Crystal record: Mg3SnSe2Te2 (Pmmm)

Mg3SnSe2Te2 was derived from Pb3SnSe2Te2 (Pmmm; itself made from PbSe by substitution) by replacing Pb by Mg.

Method
We optimised the atoms and lattice with plane-wave r2SCAN in VASP, keeping the symmetry. For comparison we relaxed it with PBEsol (VASP) and the machine-learned potential PET-MAD-S 1.6.

Computing times, on virtual CPUs of a shared server
Method | k-points | One run
r2SCAN (VASP) | 10×7×5 | not given
r2SCAN (GPAW) | 10×7×5 | 5.8 min on 8 CPUs
PBEsol (VASP) | 10×7×5 | not given
PET-MAD-S 1.6 | n/a | under 1 s on 1 CPU
One run is the wall time to compute the 8-atom cell from scratch, at fixed geometry with those k-points, plus any analysis of its bands, orbitals and charges, which differs between methods.

A machine-learned potential finds that this structure, once disturbed, distorts and gains at least 11 meV per atom. The density of states is a broadened average over interpolated bands, and can be 20% or more from the value at the Fermi level itself. The orbitals' densities at the program's own Fermi level add up to more than the r2SCAN density of states. Two such values in three are over 10% too low, and some by half.

Structure
The crystal is orthorhombic (Pmmm). Its primitive cell in POSCAR format:
Mg3SnSe2Te2
1.0
4.1044 0 0
0 5.9764 0
0 0 8.2567
Se Sn Te Mg
2 1 2 3
Direct
0.5 0 0.2693
0.5 0 0.7307
0 0 0
0 0.5 0
0 0.5 0.5
0.5 0.5 0.2548
0 0 0.5
0.5 0.5 0.7452

Properties
Property | Method and value
Formation energy (eV/atom) | r2SCAN gives −0.911, PBEsol gives −0.798, PET-MAD-S 1.6 gives −0.930
Volume per atom (Å³) | r2SCAN gives 25.32, PBEsol gives 24.78, PET-MAD-S 1.6 gives 25.22
Density of states at E_F (states/eV per atom) | r2SCAN gives 0.04, PBEsol gives 0.07

It has no band gap in r2SCAN.

Stability
At 0 K, PET-MAD-S 1.6 finds it unstable, with imaginary vibration at the zone centre (down to 100i cm⁻¹).